Relaxed structures from a DFT study of La on B's site in BN (F-43m)

They can include metastable forms and reference structures, such as a clean host or a free molecule. Learned potentials proposed many of the starting structures, and made any amorphous part.

A periodic cell (B139LaN140, charge +1, atomic moments summing to 0.8 μB), relaxed in r2SCAN:
280
Lattice="0 -10.829 -7.2194 10.829 7.2194 0 7.2194 0 10.829" pbc="T T T"
La 10.72 -3.721 -7.112
N 2.777 -8.055 -6.317
N 1.169 -9.66 -6.112
N 9.577 -4.861 -5.968
B 3.636 -9.008 -5.402
B 1.828 -7.188 -5.407
B 5.407 -7.227 -5.407
B 7.168 -5.445 -5.382
B 10.877 -1.724 -5.36
B 8.906 -3.664 -5.295
N 2.757 -9.919 -4.456
N 0.911 -8.066 -4.459
N 4.518 -8.122 -4.499
N 2.716 -6.304 -4.507
N 6.294 -6.333 -4.491
N 4.516 -4.51 -4.511
N 6.318 -2.707 -4.512
N 9.929 -2.726 -4.516
N 8.032 -4.533 -4.421
B 1.815 -9.009 -3.582
B 3.61 -7.216 -3.604
B 7.207 -7.235 -3.591
B 1.807 -5.412 -3.61
B 5.4 -5.417 -3.597
B 8.993 -5.446 -3.554
B 3.617 -3.612 -3.615
B 7.176 -3.609 -3.564
B 10.821 -3.615 -3.596
B 9.018 -1.801 -3.605
B 10.827 0.027 -3.584
N 2.707 -8.113 -2.696
N 6.313 -8.128 -2.696
N 4.505 -6.317 -2.701
N 8.106 -6.334 -2.68
N 2.714 -4.52 -2.711
N 6.293 -4.512 -2.684
N 9.917 -4.521 -2.698
N 4.526 -2.713 -2.715
N 8.116 -2.705 -2.7
N 11.725 -2.706 -2.708
N 6.321 -0.904 -2.711
N 9.922 -0.901 -2.705
N 8.121 0.899 -2.71
N 11.729 0.918 -2.693
B 3.605 -9.021 -1.803
B 5.41 -7.214 -1.806
B 3.609 -5.417 -1.801
B 7.208 -5.41 -1.794
B 10.827 -5.421 -1.796
B 1.818 -3.635 -1.818
B 5.41 -3.612 -1.794
B 9.019 -3.609 -1.797
B 12.624 -3.612 -1.807
B 3.641 -1.815 -1.828
B 7.218 -1.802 -1.8
B 10.822 -1.803 -1.802
B 5.421 -0.001 -1.811
B 9.019 -0.001 -1.802
B 12.628 0.008 -1.796
B 7.218 1.797 -1.809
B 10.824 1.809 -1.798
N 1.167 -1.108 -1.168
N 4.502 -8.112 -0.911
N 8.124 -8.124 -0.901
N 2.7 -6.31 -0.898
N 6.312 -6.301 -0.913
N 9.926 -6.321 -0.899
N 4.516 -4.52 -0.897
N 8.12 -4.509 -0.899
N 11.728 -4.514 -0.902
N 2.758 -2.758 -0.911
N 6.315 -2.705 -0.898
N 9.924 -2.707 -0.902
N 13.518 -2.707 -0.916
N 4.517 -0.905 -0.908
N 8.119 -0.903 -0.9
N 11.723 -0.899 -0.904
N 6.316 0.897 -0.904
N 9.921 0.903 -0.9
N 8.114 2.697 -0.902
N 11.727 2.71 -0.898
N 9.927 4.515 -0.882
B 5.403 -9.002 -0.028
B 3.601 -7.21 -0.002
B 7.219 -7.187 -0.028
B 5.415 -5.409 -0.001
B 9.027 -5.41 0
B 12.631 -5.418 0
B 3.629 -3.631 0.004
B 7.218 -3.607 0.003
B 10.827 -3.609 0
B 14.41 -3.609 -0.026
B 1.882 -1.861 -0.045
B 5.416 -1.805 0.002
B 9.022 -1.805 0.003
B 12.621 -1.802 -0.006
B 3.62 0.003 -0.008
B 7.216 -0.005 0.001
B 10.821 0 0.002
B 5.406 1.792 -0.002
B 9.015 1.795 0.004
B 12.627 1.807 0.005
B 7.173 3.56 0.003
B 10.82 3.597 0.008
B 8.903 5.293 0.056
N 6.314 -8.054 0.837
N 15.287 -2.698 0.848
N 4.5 -6.301 0.897
N 8.126 -6.307 0.896
N 11.733 -6.317 0.9
N 2.699 -4.508 0.907
N 6.316 -4.508 0.903
N 9.929 -4.509 0.9
N 13.534 -4.514 0.9
N 4.512 -2.708 0.906
N 8.121 -2.707 0.904
N 11.73 -2.707 0.9
N 2.706 -0.892 0.893
N 6.315 -0.905 0.905
N 9.924 -0.904 0.904
N 13.52 -0.893 0.894
N 4.509 0.898 0.906
N 8.114 0.895 0.907
N 11.722 0.905 0.904
N 6.29 2.678 0.908
N 9.913 2.699 0.914
N 8.03 4.418 0.926
N 11.707 4.517 0.902
B 7.203 -8.94 1.721
B 16.188 -3.563 1.725
B 5.403 -7.186 1.783
B 9.035 -7.207 1.795
B 7.222 -5.408 1.8
B 10.833 -5.409 1.8
B 5.415 -3.608 1.808
B 9.025 -3.609 1.804
B 12.632 -3.609 1.801
B 3.612 -1.809 1.809
B 7.219 -1.807 1.806
B 10.827 -1.806 1.804
B 14.41 -1.788 1.787
B 5.412 -0.009 1.809
B 9.021 -0.006 1.808
B 12.622 0.007 1.803
B 7.205 1.783 1.814
B 10.821 1.797 1.812
B 14.43 1.814 1.807
B 8.99 3.552 1.84
B 12.631 3.607 1.814
B 1.882 0.047 1.863
B 10.77 5.294 1.927
N 6.114 -9.663 2.441
N 8.129 -8.107 2.701
N 6.315 -6.31 2.7
N 9.937 -6.308 2.701
N 4.508 -4.508 2.708
N 8.123 -4.511 2.705
N 11.737 -4.51 2.704
N 15.346 -4.51 2.725
N 6.317 -2.709 2.709
N 9.928 -2.708 2.706
N 13.538 -2.705 2.702
N 4.511 -0.908 2.713
N 8.12 -0.907 2.709
N 11.731 -0.903 2.705
N 15.289 -0.847 2.695
N 6.309 0.89 2.715
N 9.923 0.896 2.713
N 13.52 0.917 2.706
N 8.103 2.676 2.729
N 11.725 2.703 2.714
N 13.529 4.515 2.708
N 11.71 6.318 2.705
N 9.902 4.419 2.802
B 9.111 -8.94 3.626
B 7.228 -7.206 3.598
B 10.864 -7.186 3.606
B 5.413 -5.41 3.606
B 9.031 -5.41 3.602
B 12.639 -5.41 3.608
B 7.22 -3.611 3.607
B 10.833 -3.61 3.604
B 14.429 -3.612 3.612
B 5.416 -1.81 3.612
B 9.025 -1.808 3.608
B 12.635 -1.804 3.604
B 16.189 -1.724 3.559
B 3.632 -0.003 3.638
B 7.218 -0.01 3.615
B 10.83 -0.004 3.61
B 14.415 0.028 3.605
B 5.418 1.799 3.622
B 9.019 1.783 3.627
B 12.63 1.807 3.612
B 14.437 3.609 3.612
B 12.633 5.407 3.618
B 10.825 3.562 3.659
N 8.129 -6.314 4.508
N 11.751 -6.301 4.513
N 6.316 -4.513 4.509
N 9.933 -4.514 4.506
N 13.537 -4.516 4.519
N 4.509 -2.709 4.511
N 8.123 -2.711 4.51
N 11.738 -2.709 4.505
N 15.348 -2.726 4.507
N 6.317 -0.908 4.516
N 9.931 -0.908 4.51
N 13.542 -0.903 4.505
N 17.158 -0.9 4.499
N 4.522 0.9 4.53
N 8.119 0.889 4.521
N 11.735 0.899 4.511
N 15.341 0.908 4.511
N 9.925 2.677 4.54
N 13.535 2.709 4.514
N 11.731 4.505 4.522
N 13.533 6.313 4.515
B 7.22 -5.418 5.405
B 10.838 -5.406 5.413
B 5.413 -3.611 5.411
B 9.029 -3.616 5.403
B 12.634 -3.608 5.414
B 7.222 -1.811 5.412
B 10.841 -1.809 5.402
B 14.439 -1.802 5.415
B 5.419 -0.004 5.421
B 9.03 -0.008 5.414
B 12.646 -0.001 5.405
B 16.242 0.007 5.413
B 7.221 1.8 5.419
B 10.834 1.791 5.425
B 14.441 1.809 5.414
B 9.023 3.595 5.43
B 12.637 3.607 5.422
B 14.437 5.408 5.416
N 8.123 -4.527 6.301
N 6.316 -2.712 6.313
N 9.938 -2.717 6.3
N 8.129 -0.91 6.315
N 11.755 -0.904 6.294
N 15.346 -0.906 6.311
N 6.317 0.904 6.32
N 9.936 0.895 6.315
N 13.544 0.902 6.312
N 17.145 0.905 6.317
N 11.737 2.703 6.32
N 15.342 2.709 6.317
N 13.539 4.511 6.321
N 15.338 6.313 6.316
B 7.22 -3.637 7.192
B 9.05 -1.82 7.186
B 12.642 -1.803 7.21
B 7.229 0.004 7.209
B 10.868 -0.004 7.186
B 14.44 0 7.217
B 9.035 1.806 7.213
B 12.644 1.805 7.217
B 16.239 1.804 7.218
B 10.834 3.609 7.218
B 14.44 3.607 7.219
B 16.242 5.41 7.214
N 8.132 -2.761 8.068
N 6.328 -0.894 8.12
N 9.998 -0.907 8.053
N 8.129 0.903 8.11
N 11.745 0.904 8.113
N 9.933 2.708 8.119
N 13.542 2.707 8.12
N 17.142 2.706 8.122
N 15.344 4.513 8.126
B 7.266 -1.862 8.945
B 9.111 -0.021 8.939
B 10.844 1.81 9.014
B 12.636 3.608 9.017
B 16.236 3.603 9.023
B 14.435 5.409 9.02
N 9.942 0.906 9.92
N 11.74 2.711 9.921
N 13.534 4.507 9.924

A periodic cell (B63LaN64, charge +2), relaxed in HSE06:
128
Lattice="-7.2194 0 7.2194 0 7.2194 7.2194 -7.2194 7.2194 0" pbc="T T T"
B -1.817 3.608 1.809
B -3.61 5.402 1.808
N -2.714 2.696 2.695
N -4.523 4.505 2.695
N -6.321 6.34 2.687
N -8.097 8.117 2.687
B -1.817 1.807 3.608
B -3.619 3.599 3.602
B -0.011 3.626 3.627
B -9.024 5.414 3.623
B -5.412 5.402 3.608
B -1.823 5.395 3.589
B -7.215 7.223 3.62
B -3.593 7.208 3.627
B -5.392 9.047 3.661
N -4.523 2.696 4.505
N -6.32 4.507 4.506
N -2.723 4.495 4.495
N -8.12 6.319 4.508
N -4.523 6.307 4.501
N -9.931 8.118 4.506
N -6.314 8.124 4.512
N -8.131 9.916 4.501
B -0.029 5.332 5.335
B -1.888 7.188 5.334
B -3.611 1.806 5.403
B -9.024 3.624 5.413
B -5.413 3.607 5.403
B -1.824 3.586 5.396
B -10.815 5.414 5.413
B -7.218 5.415 5.415
B -3.634 5.394 5.396
B -9.023 7.22 5.415
B -5.419 7.212 5.414
B -7.226 9.019 5.414
B -3.623 9.021 5.41
B -5.418 10.816 5.41
N -6.321 2.69 6.338
N -8.12 4.51 6.317
N -4.523 4.502 6.306
N -9.928 6.318 6.317
N -6.32 6.313 6.312
N -2.739 6.293 6.292
N -11.747 8.118 6.338
N -8.125 8.118 6.312
N -4.518 8.117 6.309
N -9.936 9.916 6.306
N -6.322 9.921 6.309
N -8.144 11.7 6.293
B -7.215 3.621 7.223
B -3.593 3.625 7.206
B -1.888 5.331 7.185
B -9.024 5.415 7.221
B -5.419 5.413 7.213
B -10.817 7.223 7.223
B -7.223 7.215 7.216
B -3.631 7.202 7.203
B -9.025 9.019 7.213
B -5.423 9.016 7.215
B -1.877 9.048 7.192
B -7.236 10.807 7.203
B -3.614 10.825 7.225
B -5.392 12.563 7.192
B -12.495 9.161 7.257
La -14.257 7.408 7.42
N -8.099 2.691 8.116
N -9.931 4.507 8.118
N -6.314 4.514 8.123
N -11.747 6.338 8.117
N -8.125 6.313 8.118
N -4.518 6.31 8.116
N -9.925 8.124 8.123
N -6.322 8.117 8.116
N -2.717 8.106 8.105
N -8.128 9.921 8.116
N -4.518 9.92 8.116
N -11.651 10.007 8.148
N -9.96 11.698 8.117
N -6.332 11.722 8.105
N -8.354 13.303 8.21
N -13.157 8.496 8.487
B -5.392 3.662 9.049
B -7.226 5.413 9.021
B -3.623 5.411 9.023
B -9.025 7.212 9.02
B -5.423 7.215 9.017
B -1.879 7.191 9.047
B -10.776 9.046 9.049
B -7.224 9.016 9.017
B -3.625 9.02 9.022
B -9.028 10.816 9.022
B -5.418 10.814 9.022
B -7.247 12.56 9.046
B -12.493 7.258 9.161
B -14.398 9.164 9.162
N -8.131 4.503 9.916
N -9.935 6.307 9.916
N -6.322 6.311 9.921
N -8.128 8.116 9.921
N -4.519 8.116 9.92
N -9.909 9.937 9.937
N -6.322 9.92 9.92
N -11.721 11.748 9.937
N -8.125 11.71 9.945
N -9.948 13.533 9.945
N -11.65 8.144 10.005
N -13.514 10.007 10.005
B -5.418 5.41 10.818
B -7.236 7.202 10.81
B -3.614 7.222 10.826
B -9.028 9.021 10.818
B -5.419 9.019 10.817
B -10.819 10.838 10.839
B -7.216 10.825 10.826
N -8.144 6.294 11.702
N -9.959 8.116 11.698
N -6.333 8.105 11.724
N -11.722 9.937 11.746
N -8.126 9.947 11.709
N -13.543 11.699 11.699
N -9.921 11.737 11.735
N -11.711 13.532 11.709
B -5.391 7.187 12.565
B -7.249 9.047 12.563
N -8.353 8.219 13.309
N -13.438 13.308 13.313
N -9.948 9.947 13.529
N -11.71 11.71 13.53

A periodic cell (B63LaN64), relaxed in HSE06:
128
Lattice="-7.2194 0 7.2194 0 7.2194 7.2194 -7.2194 7.2194 0" pbc="T T T"
La -7.222 7.223 0.022
B -1.805 3.61 1.804
B -3.609 5.414 1.805
N -2.706 2.705 2.703
N -4.515 4.513 2.703
N -6.328 6.326 2.704
N -8.113 8.111 2.705
B -3.61 3.609 3.609
B -5.415 5.414 3.611
B -1.805 5.414 3.608
B -7.22 7.218 3.616
B -3.61 7.219 3.61
B -9.025 9.023 3.611
B -5.406 9.033 3.628
B -7.219 10.828 3.61
N -4.514 2.705 4.511
N -6.315 4.513 4.511
N -2.707 4.512 4.512
N -8.124 6.314 4.514
N -4.514 6.314 4.511
N -9.925 8.123 4.512
N -6.316 8.123 4.513
N -8.125 9.924 4.511
B -9.033 3.625 5.406
B -5.415 3.61 5.414
B -7.218 5.414 5.416
B -3.612 5.413 5.415
B -9.024 7.22 5.416
B -5.416 7.217 5.415
B -10.828 9.023 5.414
B -7.221 9.022 5.415
B -3.627 9.032 5.406
B -9.025 10.827 5.415
B -5.406 10.811 5.406
N -6.326 2.707 6.323
N -8.124 4.515 6.314
N -4.514 4.513 6.312
N -9.923 6.314 6.314
N -6.319 6.317 6.316
N -2.709 6.324 6.324
N -11.731 8.112 6.323
N -8.121 8.12 6.316
N -4.516 8.122 6.313
N -9.925 9.924 6.312
N -6.316 9.922 6.313
N -8.114 11.73 6.324
B -7.219 3.615 7.219
B -3.61 3.609 7.22
B -9.023 5.415 7.221
B -5.416 5.415 7.218
B -10.823 7.219 7.219
B -7.22 7.219 7.219
B -3.616 7.217 7.219
B -9.024 9.022 7.218
B -5.416 9.022 7.22
B -7.221 10.822 7.218
B -3.61 10.828 7.219
B -12.565 9.093 7.271
B -9.095 12.563 7.271
N -8.112 2.706 8.11
N -9.926 4.513 8.122
N -6.315 4.515 8.122
N -11.732 6.325 8.111
N -8.121 6.317 8.119
N -4.516 6.314 8.122
N -9.924 8.123 8.122
N -6.318 8.12 8.119
N -2.708 8.112 8.111
N -8.124 9.922 8.122
N -4.514 9.925 8.121
N -11.681 9.977 8.123
N -9.978 11.679 8.124
N -6.328 11.731 8.11
N -13.258 8.399 8.393
N -8.402 13.257 8.394
B -7.221 5.414 9.023
B -9.024 7.217 9.023
B -5.416 7.22 9.023
B -10.812 9.033 9.034
B -7.219 9.022 9.023
B -3.612 9.023 9.024
B -12.625 10.846 9.033
B -9.035 10.81 9.034
B -5.416 10.827 9.023
B -10.848 12.623 9.034
B -12.565 7.273 9.093
B -14.385 9.094 9.093
B -7.275 12.562 9.094
B -9.096 14.383 9.093
N -8.125 4.512 9.923
N -9.926 6.314 9.923
N -6.316 6.314 9.921
N -8.124 8.123 9.921
N -4.514 8.123 9.923
N -9.927 9.925 9.926
N -6.316 9.925 9.922
N -11.732 11.73 9.926
N -11.682 8.123 9.975
N -13.535 9.976 9.975
N -8.125 11.68 9.976
N -9.978 13.532 9.976
B -7.22 7.218 10.822
B -3.61 7.218 10.829
B -9.034 9.032 10.813
B -5.416 9.023 10.827
B -10.829 10.828 10.83
B -7.221 10.828 10.83
B -12.625 12.624 10.812
B -9.034 12.623 10.848
N -8.114 6.324 11.727
N -9.976 8.123 11.681
N -6.325 8.113 11.727
N -11.731 9.926 11.73
N -8.124 9.975 11.681
N -13.534 11.681 11.68
N -9.927 11.729 11.731
N -11.683 13.533 11.68
B -9.091 7.271 12.566
B -7.273 9.089 12.565
B -14.386 12.566 12.565
B -10.812 12.624 12.625
B -12.567 14.385 12.565
N -8.389 8.387 13.262
N -13.268 13.267 13.26
N -9.976 9.974 13.533
N -11.683 11.682 13.533
B -9.092 9.09 14.383
B -12.566 12.566 14.382

A periodic cell (B63LaN64, charge +1, net moment 1 μB), relaxed in HSE06:
128
Lattice="-7.2194 0 7.2194 0 7.2194 7.2194 -7.2194 7.2194 0" pbc="T T T"
B -3.608 3.61 0.001
B -3.61 1.809 1.805
B -5.41 3.609 1.805
N -2.701 2.709 2.698
N -4.51 4.518 2.698
N -6.335 6.323 2.695
N -8.115 8.103 2.695
B -3.619 0.005 3.618
B -5.406 1.813 3.597
B -1.806 1.81 3.609
B -7.214 3.599 3.619
B -3.605 3.614 3.604
B -0.001 3.61 3.608
B -9.042 5.396 3.646
B -5.409 5.413 3.609
B -7.222 7.216 3.618
B -5.41 9.028 3.625
N -4.505 2.714 4.502
N -6.311 4.517 4.505
N -2.701 4.517 4.508
N -8.125 6.313 4.512
N -4.511 6.317 4.508
N -9.92 8.127 4.505
N -6.317 8.12 4.51
N -8.121 9.927 4.508
B -3.597 1.814 5.404
B -9.025 3.622 5.407
B -5.405 3.621 5.404
B -1.805 3.609 5.408
B -10.814 5.412 5.406
B -7.215 5.416 5.414
B -3.61 5.413 5.409
B -9.022 7.223 5.414
B -5.416 7.216 5.415
B -7.221 9.022 5.414
B -3.626 9.027 5.409
B -5.41 10.812 5.409
N -6.309 2.721 6.307
N -8.12 4.515 6.311
N -4.508 4.518 6.308
N -9.922 6.317 6.311
N -6.316 6.318 6.313
N -2.7 6.322 6.331
N -11.715 8.129 6.306
N -8.12 8.122 6.313
N -4.514 8.12 6.314
N -9.92 9.93 6.308
N -6.317 9.924 6.314
N -8.115 11.739 6.331
B -7.21 3.621 7.209
B -3.619 3.6 7.212
B -9.02 5.418 7.217
B -5.415 5.416 7.215
B -10.816 7.228 7.209
B -7.218 7.22 7.217
B -3.62 7.216 7.221
B -9.022 9.023 7.215
B -5.416 9.022 7.22
B -12.559 9.099 7.226
B -7.222 10.819 7.22
B -9.132 12.527 7.264
La -7.323 14.326 7.342
N -8.109 2.709 8.106
N -9.923 4.514 8.118
N -6.313 4.515 8.118
N -11.728 6.329 8.107
N -8.119 6.319 8.117
N -4.515 6.313 8.123
N -9.922 8.125 8.118
N -6.316 8.122 8.117
N -2.7 8.105 8.113
N -8.125 9.923 8.122
N -4.511 9.927 8.118
N -11.688 9.969 8.118
N -9.995 11.662 8.135
N -6.334 11.74 8.112
N -13.274 8.382 8.307
N -8.468 13.194 8.457
B -9.022 3.616 9.022
B -5.407 3.624 9.026
B -10.821 5.415 9.022
B -7.218 5.418 9.02
B -3.647 5.396 9.042
B -9.02 7.22 9.02
B -5.415 7.223 9.021
B -10.814 9.03 9.027
B -7.215 9.023 9.021
B -9.041 10.791 9.041
B -12.561 7.262 9.068
B -14.396 9.096 9.067
B -7.269 12.524 9.131
B -9.134 14.39 9.13
N -8.12 4.514 9.921
N -9.923 6.317 9.921
N -6.313 6.317 9.92
N -8.12 8.124 9.92
N -4.509 8.127 9.918
N -9.932 9.916 9.931
N -6.311 9.93 9.918
N -11.741 11.725 9.931
N -11.695 8.124 9.961
N -13.533 9.961 9.96
N -8.135 11.662 9.992
N -9.995 13.522 9.992
B -9.022 5.416 10.821
B -5.407 5.412 10.814
B -10.828 7.218 10.827
B -7.21 7.228 10.817
B -9.026 9.03 10.816
B -10.834 10.823 10.834
N -8.109 6.329 11.726
N -9.963 8.123 11.694
N -6.309 8.128 11.713
N -11.735 9.922 11.732
N -8.118 9.966 11.688
N -13.533 11.694 11.693
N -9.932 11.724 11.739
N -11.689 13.539 11.687
B -9.068 7.263 12.564
B -7.231 9.095 12.562
B -14.395 12.589 12.562
B -12.56 14.428 12.559
N -8.311 8.371 13.282
N -13.28 13.346 13.277
N -9.963 9.961 13.53
N -11.696 11.694 13.53
B -9.068 9.092 14.394
B -12.563 12.588 14.395

A periodic cell (B63LaN64, charge +2), relaxed in DD-RSH-CAM:
128
Lattice="-7.2194 0 7.2194 0 7.2194 7.2194 -7.2194 7.2194 0" pbc="T T T"
B -1.817 3.609 1.809
B -3.61 5.402 1.809
N -2.714 2.696 2.695
N -4.522 4.505 2.696
N -6.32 6.341 2.687
N -8.097 8.118 2.688
B -1.817 1.807 3.609
B -3.619 3.6 3.602
B -0.01 3.626 3.627
B -9.024 5.414 3.623
B -5.411 5.402 3.609
B -1.823 5.396 3.589
B -7.215 7.223 3.62
B -3.593 7.208 3.627
B -5.392 9.046 3.662
N -4.523 2.696 4.505
N -6.32 4.507 4.506
N -2.723 4.495 4.495
N -8.12 6.319 4.508
N -4.522 6.307 4.501
N -9.931 8.119 4.506
N -6.314 8.124 4.512
N -8.131 9.916 4.501
B -0.028 5.331 5.335
B -1.889 7.189 5.333
B -3.611 1.806 5.403
B -9.024 3.624 5.414
B -5.413 3.607 5.403
B -1.823 3.586 5.396
B -10.815 5.414 5.414
B -7.218 5.415 5.415
B -3.634 5.395 5.396
B -9.023 7.221 5.415
B -5.419 7.212 5.414
B -7.226 9.019 5.414
B -3.623 9.02 5.41
B -5.418 10.816 5.411
N -6.321 2.69 6.339
N -8.12 4.51 6.317
N -4.523 4.502 6.306
N -9.928 6.318 6.317
N -6.32 6.313 6.312
N -2.74 6.293 6.292
N -11.747 8.118 6.338
N -8.125 8.118 6.312
N -4.518 8.116 6.309
N -9.936 9.916 6.306
N -6.322 9.92 6.309
N -8.144 11.699 6.292
B -7.215 3.621 7.223
B -3.593 3.626 7.207
B -1.888 5.331 7.185
B -9.024 5.415 7.221
B -5.42 5.413 7.213
B -10.817 7.223 7.223
B -7.223 7.215 7.217
B -3.631 7.202 7.203
B -9.025 9.019 7.213
B -5.423 9.016 7.216
B -1.879 9.048 7.192
B -7.236 10.807 7.203
B -3.614 10.825 7.225
B -5.392 12.562 7.191
B -12.494 9.162 7.259
La -14.257 7.408 7.422
N -8.099 2.692 8.116
N -9.931 4.507 8.118
N -6.314 4.514 8.123
N -11.746 6.339 8.117
N -8.125 6.313 8.117
N -4.518 6.31 8.115
N -9.924 8.124 8.123
N -6.322 8.117 8.116
N -2.717 8.106 8.105
N -8.128 9.92 8.115
N -4.518 9.92 8.116
N -11.651 10.007 8.147
N -9.96 11.698 8.117
N -6.332 11.721 8.105
N -8.354 13.304 8.207
N -13.156 8.497 8.487
B -5.392 3.663 9.049
B -7.226 5.414 9.021
B -3.623 5.411 9.023
B -9.025 7.212 9.02
B -5.423 7.215 9.017
B -1.881 7.191 9.047
B -10.775 9.046 9.049
B -7.224 9.015 9.017
B -3.625 9.021 9.023
B -9.027 10.816 9.022
B -5.418 10.814 9.022
B -7.247 12.558 9.046
B -12.491 7.259 9.162
B -14.397 9.166 9.163
N -8.131 4.503 9.916
N -9.935 6.307 9.916
N -6.322 6.311 9.92
N -8.128 8.116 9.92
N -4.519 8.116 9.92
N -9.909 9.937 9.936
N -6.322 9.92 9.92
N -11.721 11.748 9.936
N -8.124 11.71 9.944
N -9.948 13.534 9.945
N -11.65 8.143 10.005
N -13.515 10.007 10.005
B -5.418 5.41 10.818
B -7.236 7.202 10.81
B -3.614 7.222 10.826
B -9.028 9.02 10.817
B -5.419 9.02 10.817
B -10.819 10.838 10.839
B -7.216 10.825 10.826
N -8.144 6.294 11.701
N -9.959 8.115 11.698
N -6.334 8.105 11.724
N -11.722 9.936 11.745
N -8.126 9.947 11.709
N -13.544 11.699 11.698
N -9.92 11.737 11.735
N -11.711 13.532 11.709
B -5.392 7.187 12.564
B -7.25 9.047 12.562
N -8.352 8.216 13.309
N -13.441 13.309 13.313
N -9.948 9.947 13.53
N -11.711 11.71 13.53

A periodic cell (B63LaN64), relaxed in DD-RSH-CAM:
128
Lattice="-7.2194 0 7.2194 0 7.2194 7.2194 -7.2194 7.2194 0" pbc="T T T"
La -7.222 7.224 0.023
B -1.805 3.61 1.804
B -3.609 5.414 1.805
N -2.706 2.705 2.703
N -4.515 4.513 2.703
N -6.328 6.326 2.705
N -8.112 8.111 2.705
B -3.61 3.609 3.609
B -9.034 5.404 3.629
B -5.415 5.414 3.611
B -1.805 5.413 3.608
B -7.22 7.218 3.616
B -3.61 7.221 3.61
B -9.025 9.023 3.611
B -5.406 9.033 3.628
B -7.218 10.828 3.61
N -4.514 2.705 4.511
N -6.315 4.513 4.511
N -2.707 4.512 4.511
N -8.124 6.314 4.514
N -4.514 6.314 4.511
N -9.926 8.122 4.512
N -6.315 8.123 4.513
N -8.124 9.924 4.511
B -9.033 3.625 5.406
B -5.415 3.611 5.414
B -10.812 5.405 5.406
B -7.218 5.414 5.416
B -3.612 5.413 5.415
B -9.024 7.22 5.416
B -5.416 7.217 5.416
B -10.828 9.024 5.414
B -7.221 9.022 5.415
B -3.627 9.032 5.406
B -9.025 10.826 5.415
B -5.406 10.811 5.405
N -6.326 2.708 6.323
N -8.124 4.515 6.313
N -4.514 4.513 6.313
N -9.923 6.314 6.314
N -6.319 6.317 6.316
N -2.709 6.324 6.324
N -11.73 8.112 6.324
N -8.121 8.12 6.316
N -4.516 8.122 6.313
N -9.926 9.924 6.313
N -6.316 9.922 6.313
N -8.113 11.73 6.324
B -7.218 3.615 7.219
B -9.023 5.415 7.221
B -5.416 5.415 7.218
B -10.823 7.219 7.219
B -7.22 7.219 7.219
B -3.617 7.217 7.219
B -9.024 9.022 7.218
B -5.416 9.022 7.22
B -10.829 10.828 7.221
B -7.221 10.822 7.219
B -3.61 10.828 7.217
B -12.564 9.094 7.272
B -9.096 12.562 7.273
N -8.112 2.707 8.11
N -9.926 4.512 8.121
N -6.315 4.515 8.122
N -11.732 6.326 8.11
N -8.121 6.317 8.119
N -4.516 6.314 8.122
N -9.924 8.123 8.122
N -6.318 8.12 8.119
N -2.709 8.111 8.11
N -8.125 9.922 8.122
N -4.514 9.925 8.121
N -11.681 9.977 8.123
N -9.979 11.679 8.123
N -6.328 11.731 8.109
N -13.258 8.4 8.393
N -8.402 13.256 8.394
B -5.405 3.627 9.034
B -7.221 5.414 9.023
B -9.024 7.217 9.023
B -5.416 7.22 9.023
B -10.812 9.033 9.034
B -7.219 9.022 9.023
B -3.612 9.023 9.024
B -9.035 10.81 9.034
B -5.416 10.827 9.023
B -10.848 12.623 9.034
B -12.564 7.275 9.094
B -14.383 9.094 9.094
B -7.277 12.561 9.095
B -9.097 14.382 9.094
N -8.124 4.512 9.923
N -9.926 6.314 9.923
N -6.316 6.314 9.921
N -8.125 8.123 9.921
N -4.514 8.123 9.923
N -9.927 9.925 9.926
N -6.316 9.925 9.922
N -11.732 11.73 9.926
N -11.681 8.123 9.975
N -13.535 9.977 9.975
N -8.124 11.679 9.976
N -9.978 13.533 9.976
B -7.22 7.218 10.822
B -9.034 9.032 10.813
B -5.415 9.023 10.826
B -10.829 10.828 10.83
B -7.222 10.828 10.83
B -12.625 12.624 10.812
B -10.83 14.436 10.83
N -8.114 6.324 11.727
N -9.976 8.122 11.681
N -6.325 8.113 11.726
N -11.732 9.926 11.73
N -8.124 9.975 11.68
N -13.535 11.681 11.68
N -9.927 11.729 11.731
N -11.682 13.533 11.68
B -9.091 7.273 12.565
B -7.275 9.09 12.564
B -14.384 12.565 12.564
B -12.566 14.383 12.564
N -8.389 8.387 13.261
N -13.268 13.267 13.259
N -9.976 9.974 13.534
N -11.683 11.682 13.533
B -9.092 9.091 14.381
B -12.566 12.565 14.38
